Relaxed structures: Co3Ni3Ge2Si4

Shear strain was applied to Co3Ni3Ge2Si4 between [100] and [010]. The strain is the decrease of the right angle between them, in hundredths of a radian. Indices refer to the conventional cell of the ordered crystal (Pm). Only the atoms relaxed in the strained cells.

Co3Ni3Ge2Si4 (Pm), relaxed in PBEsol (VASP):
{"group": "Pm", "cell": {"a": 5.641, "b": 3.213, "c": 7.725, "beta": 95.03}, "sites": [["Co", "1b", 0.2966, 0.5, 0.6307], ["Co", "1b", 0.6102, 0.5, 0.9455], ["Co", "1b", 0.9189, 0.5, 0.2615], ["Ge", "1a", 0.2179, 0, 0.3898], ["Ge", "1b", 0.9495, 0.5, 0.7783], ["Ni", "1a", 0.2414, 0, 0.8992], ["Ni", "1a", 0.5544, 0, 0.2193], ["Ni", "1a", 0.8814, 0, 0.5422], ["Si", "1a", 0.5652, 0, 0.7223], ["Si", "1a", 0.8914, 0, 0.0519], ["Si", "1b", 0.2701, 0.5, 0.1142], ["Si", "1b", 0.603, 0.5, 0.4451]]}

Co3Ni3Ge2Si4 (Pm), +1.12% shear strain between [100] and [010], relaxed in r2SCAN (VASP):
12
Lattice="5.6397 0.0316 0.024 0.0181 3.2251 0.0001 -0.6788 -0.004 7.7027" pbc="T T T"
Si 5.012 3.252 0.417
Si 1.447 1.621 0.89
Ni 2.988 3.241 1.701
Co 5.005 1.639 2.022
Ge 0.963 0.011 3.008
Si 3.104 1.629 3.441
Ni 4.616 3.241 4.194
Co 1.268 1.63 4.877
Si 2.705 0.015 5.578
Ge 4.84 1.636 6.019
Ni 0.772 3.228 6.942
Co 2.811 1.629 7.295

Co3Ni3Ge2Si4 (Pm), +1.12% shear strain between [100] and [010], relaxed in PBEsol (VASP):
12
Lattice="5.6411 0.0314 0.0127 0.0181 3.2125 0 -0.6943 -0.004 7.6942" pbc="T T T"
Si 5.011 3.239 0.41
Si 1.453 1.615 0.882
Ni 2.993 3.228 1.695
Co 5.011 1.634 2.024
Ge 0.959 0.01 3.002
Si 3.101 1.623 3.432
Ni 4.614 3.228 4.183
Co 1.244 1.623 4.857
Si 2.687 0.015 5.565
Ge 4.825 1.63 6
Ni 0.756 3.216 6.922
Co 2.795 1.623 7.282

Co3Ni3Ge2Si4 (Pm), +2.25% shear strain between [100] and [010], relaxed in r2SCAN (VASP):
12
Lattice="5.6397 0.0634 0.024 0.0363 3.2251 0.0002 -0.6788 -0.008 7.7027" pbc="T T T"
Si 5.031 3.278 0.417
Si 1.456 1.63 0.89
Ni 3.006 3.257 1.701
Co 5.014 1.666 2.021
Ge 0.963 0.023 3.009
Si 3.112 1.646 3.44
Ni 4.634 3.257 4.194
Co 1.278 1.647 4.878
Si 2.741 3.255 5.578
Ge 4.85 1.659 6.019
Ni 0.791 3.232 6.943
Co 2.821 1.647 7.295

Co3Ni3Ge2Si4 (Pm), +2.25% shear strain between [100] and [010], relaxed in PBEsol (VASP):
12
Lattice="5.6411 0.0632 0.0127 0.0363 3.2125 0.0001 -0.6943 -0.008 7.6942" pbc="T T T"
Si 5.029 3.266 0.41
Si 1.462 1.623 0.882
Ni 3.011 3.244 1.695
Co 5.02 1.661 2.023
Ge 0.959 0.021 3.003
Si 3.11 1.639 3.432
Ni 4.631 3.244 4.182
Co 1.254 1.64 4.858
Si 2.687 0.03 5.565
Ge 4.834 1.653 6
Ni 0.774 3.219 6.923
Co 2.804 1.641 7.282

Co3Ni3Ge2Si4 (Pm), +3.38% shear strain between [100] and [010], relaxed in r2SCAN (VASP):
12
Lattice="5.6397 0.0952 0.024 0.0545 3.2251 0.0002 -0.6788 -0.012 7.7027" pbc="T T T"
Si 5.049 3.305 0.417
Si 1.465 1.639 0.89
Ni 3.024 3.273 1.701
Co 5.023 1.693 2.021
Ge 0.963 0.034 3.01
Si 3.121 1.662 3.44
Ni 4.651 3.272 4.193
Co 1.288 1.665 4.878
Si 2.76 3.27 5.579
Ge 4.859 1.683 6.018
Ni 0.809 3.236 6.944
Co 2.83 1.664 7.295

Co3Ni3Ge2Si4 (Pm), +3.38% shear strain between [100] and [010], relaxed in PBEsol (VASP):
12
Lattice="5.6411 0.0949 0.0127 0.0546 3.2125 0.0001 -0.6943 -0.012 7.6942" pbc="T T T"
Si 5.047 3.293 0.41
Si 1.471 1.632 0.882
Ni 3.029 3.26 1.695
Co 5.028 1.689 2.022
Ge 0.959 0.032 3.004
Si 3.119 1.656 3.431
Ni 4.648 3.26 4.181
Co 1.264 1.658 4.859
Si 2.688 0.045 5.566
Ge 4.843 1.677 5.999
Ni 0.793 3.222 6.924
Co 2.814 1.658 7.282
